Hexagonal ZrIrGe from first principles

ZrIrGe was derived from ZrNiGe (P-62m) by replacing Ni by Ir.

How was it computed?
The geometry is from r2SCAN (our DFT code, 500 eV cutoff) under symmetry constraints. Single-point runs followed with the hybrid HSE06 (our DFT code). Values from PBEsol (our DFT code) follow a separate relaxation.

Computing times, on virtual CPUs of a shared AMD EPYC server
Method | k-points | One run
r2SCAN (our DFT code) | 6×6×8 | 49 s on 1 CPU
r2SCAN (GPAW) | 6×6×8 | not given
PBEsol (our DFT code) | 6×6×8 | 32 s on 1 CPU
SCAN+rVV10 (VASP) | 6×6×8 | not given
HSE06 (our DFT code) | 6×6×8 | 76 s on 8 CPUs
One run is the wall time to compute the 9-atom cell from scratch, at fixed geometry with those k-points, plus any analysis of its bands, orbitals and charges, which differs between methods.

HSE06 tends to make a metal's bands too wide and its moments too large, so a GGA is often nearer to measurement. The density of states is a broadened average over interpolated bands, and can be 20% or more from the value at the Fermi level itself.

Where are the atoms?
The crystal is hexagonal (P-62m). Its primitive cell in JSON:
{"lattice_angstrom": [[6.5614, 0.0, 0.0], [-3.2807, 5.6823, 0.0], [0.0, 0.0, 4.0258]], "species": ["Ir", "Ir", "Ir", "Ge", "Ge", "Ge", "Zr", "Zr", "Zr"], "fractional": [[0.7543, 0.0, 0.5], [0.2457, 0.2457, 0.5], [0.0, 0.7543, 0.5], [0.0, 0.0, 0.0], [0.3333, 0.6667, 0.5], [0.6667, 0.3333, 0.5], [0.4253, 0.0, 0.0], [0.5747, 0.5747, 0.0], [0.0, 0.4253, 0.0]]}

What does the calculation predict?
Property | Method and value
Formation energy (eV/atom) | r2SCAN gives −0.958, PBEsol gives −0.928
Volume per atom (Å³) | r2SCAN gives 16.68, PBEsol gives 16.39
Bulk modulus (GPa) | PBEsol gives 211
Density of states at E_F (states/eV per atom) | r2SCAN gives 0.49, HSE06 gives 0.35, PBEsol gives 0.55
Shear modulus (GPa) | PBEsol gives 102
Debye temperature from elasticity (K) | PBEsol gives 381

It has no band gap in r2SCAN, and the states at the Fermi level are mainly Zr d and Ir d. It has none in HSE06 either.

What is known of its stability?
At 0 K, PBEsol finds an imaginary vibration in a supercell of 144 atoms, which may only come from too few k-points.